Relaxed structures: TaNbN2

One point defect at a time was put into TaNbN2: Nb vacancy; Ta vacancy. The perfect cell has 36 atoms. Its lattice was held, and the atoms relaxed.

A neutral Nb vacancy in TaNbN2 (Imm2), 36-atom cell, relaxed in PBEsol (Quantum ESPRESSO):
{"group": "Imm2", "cell": {"a": 8.656, "b": 8.662, "c": 10.218}, "sites": [["N", "2a", 0, 0, 0.4164], ["N", "2b", 0, 0.5, 0.1668], ["N", "4c", 0.1652, 0.5, 0.9126], ["N", "4c", 0.1664, 0, 0.6674], ["N", "4d", 0, 0.1637, 0.1669], ["N", "4d", 0, 0.3289, 0.4057], ["N", "8e", 0.1664, 0.1652, 0.9144], ["N", "8e", 0.1746, 0.3264, 0.6731], ["Nb", "4c", 0.1736, 0, 0.0868], ["Nb", "4d", 0, 0.1762, 0.5834], ["Nb", "8e", 0.1666, 0.3332, 0.0844], ["Ta", "2a", 0, 0, 0.8328], ["Ta", "4c", 0.164, 0.5, 0.3337], ["Ta", "4d", 0, 0.3307, 0.8275], ["Ta", "8e", 0.1659, 0.1677, 0.333]]}

A neutral Ta vacancy in TaNbN2 (Imm2), 36-atom cell, relaxed in PBEsol (Quantum ESPRESSO):
{"group": "Imm2", "cell": {"a": 8.656, "b": 8.662, "c": 10.218}, "sites": [["N", "2a", 0, 0, 0.1714], ["N", "2b", 0, 0.5, 0.413], ["N", "4c", 0.164, 0, 0.9132], ["N", "4c", 0.1735, 0.5, 0.6587], ["N", "4d", 0, 0.1666, 0.4136], ["N", "4d", 0, 0.3343, 0.1667], ["N", "8e", 0.1654, 0.1663, 0.6683], ["N", "8e", 0.1737, 0.3249, 0.9194], ["Nb", "2a", 0, 0, 0.5835], ["Nb", "4c", 0.1683, 0.5, 0.0784], ["Nb", "4d", 0, 0.336, 0.5852], ["Nb", "8e", 0.1676, 0.1663, 0.0833], ["Ta", "4c", 0.1775, 0, 0.332], ["Ta", "4d", 0, 0.1741, 0.8361], ["Ta", "8e", 0.1666, 0.3334, 0.3335]]}
